As2SSeI2 (Pmn21)

This crystal was modelled from Sb2SSeI2 (Pmn21; itself made from SbSI by substitution) by replacing Sb by As.

VASP relaxed the cell in PBE+D3(BJ), with PBE PAW potentials (S, As, Se, I), a 370 eV cutoff, Gaussian smearing of 0.02 eV. That geometry also served for the hybrid HSE06@PBE (GPAW). A copy was also relaxed with the machine-learned potential PET-MAD-S 1.6+D3(BJ).

Computing times, on virtual CPUs of a shared server
Method | k-points | One run
PBE+D3(BJ) (VASP) | 6×3×3 | not given
mBJ (VASP) | 6×3×3 | not given
HSE06@PBE (GPAW) | 3×2×2 | 2.5 min on 2 CPUs
PET-MAD-S 1.6+D3(BJ) | n/a | under 1 s on 1 CPU
One run is the wall time to compute the 12-atom cell from scratch, at fixed geometry with those k-points, plus any analysis of its bands, orbitals and charges, which differs between methods.

The HSE06@PBE k-mesh misses a band edge, which was reached by a step of 0.10 eV along the PBE+D3(BJ) bands. Spin-orbit coupling is left out of the properties listed below, though the crystal holds I. The formation energy's elemental references include the I2 molecule and the S8 molecule.

Band gap (eV): PBE+D3(BJ) gives 1.11, HSE06@PBE gives 1.80
Formation energy (eV/atom): PBE+D3(BJ) gives −0.336, PET-MAD-S 1.6+D3(BJ) gives −0.318
Volume per atom (Å³): PBE+D3(BJ) gives 27.17, PET-MAD-S 1.6+D3(BJ) gives 28.29
Harmonic-mean electron mass (m_e): PBE+D3(BJ) gives 0.232

In PBE+D3(BJ) the gap is indirect; the valence edge is mainly I p; the conduction edge is mainly As p.

At 0 K, PET-MAD-S 1.6+D3(BJ) finds it unstable, with imaginary vibration at the zone centre (down to 58i cm⁻¹).

data_As2SSeI2
_symmetry_space_group_name_H-M 'Pmn21'
_symmetry_Int_Tables_number 31
_cell_length_a 3.87
_cell_length_b 8.412
_cell_length_c 10.014
_cell_angle_alpha 90
_cell_angle_beta 90
_cell_angle_gamma 90
loop_
_atom_site_label
_atom_site_fract_x
_atom_site_fract_y
_atom_site_fract_z
S1 0 0.4029 0.5364
Se1 0 0.9215 0.9586
As1 0 0.1518 0.6271
As2 0 0.6473 0.8767
I1 0 0.7201 0.3249
I2 0 0.2404 0.1762